Orthorhombic TaW3N4 from first principles

The starting structure is that of WN (P-6m2), with 1/4 of the W replaced by Ta in one ordered arrangement.

Method
We optimised the atoms and lattice with plane-wave PBE in VASP, keeping the symmetry. For comparison we relaxed it with the machine-learned potential PET-OMAD-S.

Computing times, on virtual CPUs of a shared server
Method | k-points | Work | Runs | Total CPU time
PBE (VASP) | 12×7×7 | 5 cells of 8 atoms, relaxed | 27 | 96 min
r2SCAN (VASP) | 12×7×7 | 5 cells of 8 atoms, relaxed | 21 | 2 h
PET-OMAD-S | n/a | 5 cells of 8 atoms, relaxed, some with phonons and elastic constants | 86 | 0.8 min
This crystal was computed as one of a series. A total includes any relaxation, mostly from another method's geometry, and further runs for band edges, spin states, other properties or references, whose cells and meshes can differ.

The density of states is a broadened average over interpolated bands, and can be 20% or more from the value at the Fermi level itself.

Structure
data_TaW3N4
_symmetry_space_group_name_H-M 'Amm2'
_symmetry_Int_Tables_number 38
_cell_length_a 2.893
_cell_length_b 5.803
_cell_length_c 10.02
_cell_angle_alpha 90
_cell_angle_beta 90
_cell_angle_gamma 90
loop_
_atom_site_label
_atom_site_fract_x
_atom_site_fract_y
_atom_site_fract_z
N1 0.5 0.2463 0.3326
N2 0 0.2518 0.0838
Ta1 0.5 0 0.4995
W1 0 0 0.7542
W2 0.5 0 0.9981
W3 0 0 0.2488

Properties
Property | Method and value
Formation energy (eV/atom) | PBE gives −0.349, PET-OMAD-S gives −0.573
Volume per atom (Å³) | PBE gives 10.51, PET-OMAD-S gives 10.25
Bulk modulus (GPa) | PET-OMAD-S gives 352
Density of states at E_F (states/eV per atom) | PBE gives 0.47

It has no band gap in PBE, and the states at the Fermi level are mainly W d.

Stability
At 0 K, PET-OMAD-S finds no imaginary vibration in a supercell of 16 atoms.